Relaxed structures: SnGeO4

In SnGeO4, every Sn atom was replaced by Si, Ti or Zr. Each began in the structure of SnGeO4, and the atoms and the lattice relaxed within its symmetry.

SnGeO4 (Cmmm), relaxed in SCAN (VASP):
{"group": "Cmmm", "cell": {"a": 6.437, "b": 6.547, "c": 3.049}, "sites": [["Ge", "2c", 0, 0.5, 0.5], ["O", "4h", 0.2075, 0, 0.5], ["O", "4i", 0, 0.3164, 0], ["Sn", "2a", 0, 0, 0]]}

TiGeO4 (Cmmm), relaxed in SCAN (VASP):
{"group": "Cmmm", "cell": {"a": 6.395, "b": 6.426, "c": 2.905}, "sites": [["Ge", "2c", 0, 0.5, 0.5], ["O", "4h", 0.1998, 0, 0.5], ["O", "4i", 0, 0.3093, 0], ["Ti", "2a", 0, 0, 0]]}

ZrGeO4 (Cmmm), relaxed in SCAN (VASP):
{"group": "Cmmm", "cell": {"a": 6.531, "b": 6.679, "c": 3.067}, "sites": [["Ge", "2c", 0, 0.5, 0.5], ["O", "4h", 0.2111, 0, 0.5], ["O", "4i", 0, 0.317, 0], ["Zr", "2a", 0, 0, 0]]}

TiGeO4 (Cmmm), held on the lattice of SnGeO4, relaxed in r2SCAN (VASP):
{"group": "Cmmm", "cell": {"a": 6.437, "b": 6.551, "c": 3.05}, "sites": [["Ge", "2c", 0, 0.5, 0.5], ["O", "4h", 0.1976, 0, 0.5], ["O", "4i", 0, 0.311, 0], ["Ti", "2a", 0, 0, 0]]}

TiGeO4 (Cmmm), held on the lattice of SnGeO4, relaxed in SCAN (VASP):
{"group": "Cmmm", "cell": {"a": 6.437, "b": 6.547, "c": 3.049}, "sites": [["Ge", "2c", 0, 0.5, 0.5], ["O", "4h", 0.1972, 0, 0.5], ["O", "4i", 0, 0.3106, 0], ["Ti", "2a", 0, 0, 0]]}
